Trigonal NbAl5 from first principles

This crystal was modelled from WAl5 (R32) by replacing W by Nb.

How was it computed?
Our DFT code relaxed the cell in r2SCAN, with our DFT code's soft PAW datasets, plane waves to 500 eV, Gaussian smearing of 0.1 eV. A copy was also relaxed with the hybrid HSE06 (our DFT code) and PBEsol (our DFT code).

Computing times, on virtual CPUs of a shared AMD EPYC server
Method | k-points | One run
r2SCAN (our DFT code) | 9×9×9 | 54 s on 1 CPU
r2SCAN (VASP) | 9×9×9 | not given
PBEsol (our DFT code) | 9×9×9 | 35 s on 1 CPU
LAK (VASP) | 9×9×9 | not given
TM (VASP) | 9×9×9 | not given
HSE06 (our DFT code) | 7×7×7 | 68 s on 2 CPUs
HSEsol (our DFT code) | 7×7×7 | 68 s on 2 CPUs
PBEsol+DMFT (w2dynamics) | 10×10×10 | not given
One run is the wall time to compute the 6-atom cell from scratch, at fixed geometry with those k-points, plus any analysis of its bands, orbitals and charges, which differs between methods. DMFT's k-points and times are for primitive cells, which can have fewer atoms, and one run covers its bands and all the iterations of its loop.

HSE06 tends to make a metal's bands too wide and its moments too large, so a GGA is often nearer to measurement. The density of states is a broadened average over interpolated bands, and can be 20% or more from the value at the Fermi level itself.

Where are the atoms?
The crystal is trigonal (R32). Its primitive cell in extended XYZ format, in Å:
6
Lattice="-4.4369 0 2.8899 -4.4369 2.5027 -1.4449 -4.4369 -2.5027 -1.4449" pbc="T T T"
Al -4.517 0 0
Al -8.793 0 0
Al -6.655 0.852 -1.475
Al -6.655 -1.704 0
Al -6.655 0.852 1.475
Nb 0 0 0

What does the calculation predict?
Property | Method and value
Formation energy (eV/atom) | r2SCAN gives −0.265, HSE06 gives −0.292, PBEsol gives −0.243
Volume per atom (Å³) | r2SCAN gives 16.04, HSE06 gives 16.17, PBEsol gives 16.05
Bulk modulus (GPa) | HSE06 gives 112, PBEsol gives 111
Density of states at E_F (states/eV per atom) | r2SCAN gives 0.23, HSE06 gives 0.18, PBEsol gives 0.24
Shear modulus (GPa) | HSE06 gives 90, PBEsol gives 85
Debye temperature from elasticity (K) | HSE06 gives 623, PBEsol gives 606

It has no band gap in r2SCAN, and the states at the Fermi level are mainly Nb d and Al p. It has none in HSE06 or HSEsol either. RPA@r2SCAN in the program VASP has no result, as it didn't converge within the allowed steps. Dynamical mean-field theory (PBEsol+DMFT in w2dynamics; U = 3 eV and J = 0.48 eV on Nb d) describes the paramagnet at 600 K. Such results depend on U and J. The paramagnet is a Fermi liquid. It has a mass enhancement of 1.1 and no large unscreened d moment.

What is known of its stability?
At 0 K, PBEsol finds no imaginary vibration at the zone centre.